Relaxed structures: AgIn6Au5Sn3

One point defect at a time was put into AgIn6Au5Sn3: Au-on-In antisite (site 5 of 6); Sn vacancy (site 2 of 3); Sn-on-Au antisite (next to 1 Ag, 6 In and 1 Sn). The perfect cell has 30 atoms. Its lattice was held, and the atoms relaxed.

AgIn6Au5Sn3 (P1), relaxed in r2SCAN:
30
Lattice="-7.7523 2.3161 0.0126 0 9.2643 0 -2.098 -2.3161 -9.9165" pbc="T T T"
Au -2.209 2.331 -9.892
Au -2.209 6.963 -9.892
Ag -7.042 0.004 -9.454
Ag -7.042 4.636 -9.454
In -8.955 2.327 -8.534
In -8.955 6.959 -8.534
Au -6.279 2.318 -7.862
Au -6.279 6.951 -7.862
Sn -3.479 2.312 -7.461
Sn -3.479 6.944 -7.461
In -5.655 0.002 -6.477
In -5.655 4.634 -6.477
Au -2.742 -0.01 -6.027
Au -2.742 4.622 -6.027
In -7.677 2.321 -5.393
In -7.677 6.953 -5.393
Sn -2.037 2.302 -4.489
Sn -2.037 6.934 -4.489
Au -7.029 4.636 -3.867
Au -7.029 9.268 -3.867
Sn -4.257 4.627 -3.536
Sn -4.257 9.259 -3.536
In -6.348 2.318 -2.296
In -6.348 6.95 -2.296
Au -3.527 2.306 -2.063
Au -3.527 6.938 -2.063
In -0.789 2.329 -1.417
In -0.789 6.961 -1.417
In -3.025 4.62 -0.476
In -3.025 9.252 -0.476

A neutral Au-on-In antisite (site 5 of 6) in AgIn6Au5Sn3 (P1), 30-atom cell, relaxed in r2SCAN (doubtful: the result may have an error that comes from the set-up or the analysis):
30
Lattice="-7.7523 2.3161 0.0126 0 9.2643 0 -2.098 -2.3161 -9.9165" pbc="T T T"
Au -2.238 2.32 -9.888
Au -9.818 0.023 -9.844
Ag -6.891 -0.055 -9.489
Ag -7.002 4.695 -9.481
In -8.922 6.931 -8.557
In -8.954 2.36 -8.515
Au -6.26 6.964 -7.879
Au -6.299 2.299 -7.844
Sn -3.51 6.951 -7.555
Sn -3.495 2.291 -7.445
In -5.661 4.638 -6.499
In -5.638 -0.009 -6.409
Au -2.728 4.641 -6.091
Au -2.775 -0.044 -5.982
In -7.687 2.306 -5.372
In -7.668 6.965 -5.407
Sn -2.047 2.31 -4.517
Sn -2.039 6.92 -4.503
Au -7.065 4.647 -3.869
Au -7.032 9.256 -3.815
Sn -4.286 4.65 -3.602
Sn -4.239 9.253 -3.356
In -6.351 2.333 -2.315
In -6.4 6.936 -2.274
Au -3.537 2.409 -2.127
Au -3.559 6.859 -2.089
In -0.864 2.246 -1.368
In -0.874 7.042 -1.347
Au -2.979 9.255 -0.577
In -3.034 4.625 -0.457

A neutral Au-on-In antisite (site 5 of 6) in AgIn6Au5Sn3 (P1), 30-atom cell, relaxed in PBEsol (doubtful: the result may have an error that comes from the set-up or the analysis):
30
Lattice="-7.6978 2.3038 0.0122 0 9.2152 0 -2.0837 -2.3038 -9.8572" pbc="T T T"
Au -9.737 0.02 -9.783
Au -2.234 2.309 -9.835
Ag -6.86 -0.043 -9.424
Ag -6.979 4.645 -9.41
In -8.9 2.352 -8.461
In -8.862 6.885 -8.508
Au -6.21 6.917 -7.877
Au -6.263 2.285 -7.794
Sn -3.485 6.914 -7.51
Sn -3.479 2.277 -7.397
In -5.634 4.616 -6.47
In -5.616 -0.021 -6.394
Au -2.718 4.617 -6.05
Au -2.769 -0.043 -5.939
In -7.609 6.926 -5.396
In -7.64 2.296 -5.338
Sn -2.038 2.304 -4.481
Sn -2.032 6.882 -4.462
Au -7.007 4.625 -3.852
Au -6.976 9.205 -3.805
Sn -4.242 4.628 -3.569
Sn -4.195 9.207 -3.343
In -6.297 2.319 -2.306
In -6.351 6.901 -2.261
Au -3.51 2.387 -2.089
Au -3.539 6.842 -2.044
In -0.847 2.228 -1.366
In -0.859 7.011 -1.349
Au -2.9 9.221 -0.574
In -3.02 4.604 -0.446

A neutral Sn vacancy (site 2 of 3) in AgIn6Au5Sn3 (P1), 30-atom cell, relaxed in r2SCAN:
29
Lattice="-7.7523 2.3161 0.0126 0 9.2643 0 -2.098 -2.3161 -9.9165" pbc="T T T"
Au -2.232 6.916 -9.895
Ag -7.036 -0.026 -9.482
Ag -7.123 4.648 -9.375
In -9.023 2.318 -8.535
In -8.97 6.95 -8.549
Au -6.365 2.303 -7.848
Au -6.277 6.954 -7.81
Sn -3.562 2.335 -7.501
Sn -3.423 6.927 -7.34
In -5.627 0.007 -6.459
In -5.761 4.621 -6.439
Au -2.737 0.025 -6.062
Au -2.777 4.597 -6.045
In -7.794 2.168 -5.323
In -7.817 7.119 -5.346
Sn -1.986 2.318 -4.512
Au -6.967 4.619 -3.886
Au -6.855 9.269 -3.852
Sn -4.146 4.752 -3.584
Sn -4.036 9.144 -3.571
In -6.272 2.314 -2.304
In -6.346 6.938 -2.305
Au -3.489 2.31 -2.117
Au -3.548 6.955 -1.954
In -0.808 6.978 -1.628
In -0.745 2.302 -1.448
In -3.062 4.601 -0.479
In -3.009 9.296 -0.42
Au -0.171 4.673 -0.013

A neutral Sn vacancy (site 2 of 3) in AgIn6Au5Sn3 (P1), 30-atom cell, relaxed in PBEsol:
29
Lattice="-7.6978 2.3038 0.0122 0 9.2152 0 -2.0837 -2.3038 -9.8572" pbc="T T T"
Au -2.22 6.881 -9.835
Ag -6.995 -0.02 -9.419
Ag -7.077 4.621 -9.311
In -8.96 2.311 -8.495
In -8.909 6.912 -8.508
Au -6.323 2.289 -7.803
Au -6.243 6.922 -7.771
Sn -3.535 2.321 -7.45
Sn -3.407 6.894 -7.298
In -5.593 0.008 -6.428
In -5.724 4.599 -6.415
Au -2.717 0.025 -6.026
Au -2.758 4.578 -6.013
In -7.732 2.161 -5.289
In -7.754 7.075 -5.313
Sn -1.974 2.31 -4.485
Au -6.911 4.597 -3.867
Au -6.797 9.218 -3.83
Sn -4.105 4.729 -3.562
Sn -3.998 9.086 -3.548
In -6.229 2.305 -2.285
In -6.294 6.899 -2.285
Au -3.469 2.292 -2.099
Au -3.523 6.913 -1.926
In -0.799 6.939 -1.621
In -0.739 2.29 -1.447
In -3.048 4.569 -0.469
In -2.997 9.248 -0.415
Au -0.173 4.648 -0.015

A neutral Sn-on-Au antisite (next to 1 Ag, 6 In and 1 Sn) in AgIn6Au5Sn3 (P1), 30-atom cell, relaxed in r2SCAN:
30
Lattice="-7.7523 2.3161 0.0126 0 9.2643 0 -2.098 -2.3161 -9.9165" pbc="T T T"
Au -2.257 2.315 -9.904
Sn -9.821 9.252 -9.846
Ag -7.043 4.632 -9.463
Ag -6.946 0.012 -9.434
In -8.951 2.487 -8.428
In -8.929 6.758 -8.422
Au -6.286 2.33 -7.856
Au -6.263 6.94 -7.846
Sn -3.528 2.329 -7.453
Sn -3.53 6.955 -7.351
In -5.699 0.011 -6.481
In -5.671 4.624 -6.454
Au -2.757 0.024 -6.016
Au -2.726 4.622 -6.017
In -7.686 2.315 -5.4
In -7.656 6.947 -5.383
Sn -2.032 2.32 -4.504
Sn -2.036 6.951 -4.491
Au -7.022 4.65 -3.878
Au -7.039 9.244 -3.876
Sn -4.255 9.253 -3.566
Sn -4.236 4.645 -3.545
In -6.28 2.316 -2.48
In -6.342 6.946 -2.291
Au -3.516 2.31 -2.084
Au -3.54 6.951 -2.073
In -0.8 2.388 -1.482
In -0.817 6.862 -1.482
In -3.06 4.633 -0.476
In -3.125 9.261 -0.494

A neutral Sn-on-Au antisite (next to 1 Ag, 6 In and 1 Sn) in AgIn6Au5Sn3 (P1), 30-atom cell, relaxed in PBEsol:
30
Lattice="-7.6978 2.3038 0.0122 0 9.2152 0 -2.0837 -2.3038 -9.8572" pbc="T T T"
Au -2.253 2.304 -9.852
Sn -9.72 9.202 -9.776
Ag -6.886 0.008 -9.376
Ag -7.005 4.608 -9.4
In -8.903 2.483 -8.377
In -8.873 6.713 -8.371
Au -6.256 2.316 -7.82
Au -6.224 6.905 -7.809
Sn -3.514 2.314 -7.406
Sn -3.505 6.916 -7.311
In -5.665 0.012 -6.451
In -5.64 4.599 -6.43
Au -2.746 0.021 -5.975
Au -2.713 4.596 -5.98
In -7.634 2.305 -5.37
In -7.602 6.911 -5.354
Sn -2.021 2.306 -4.474
Sn -2.03 6.913 -4.458
Au -6.966 4.627 -3.863
Au -6.988 9.197 -3.86
Sn -4.198 4.622 -3.523
Sn -4.221 9.202 -3.539
In -6.234 2.305 -2.466
In -6.296 6.911 -2.275
Au -3.487 2.296 -2.063
Au -3.513 6.916 -2.044
In -0.782 2.362 -1.474
In -0.801 6.84 -1.473
In -3.044 4.609 -0.474
In -3.088 9.212 -0.485
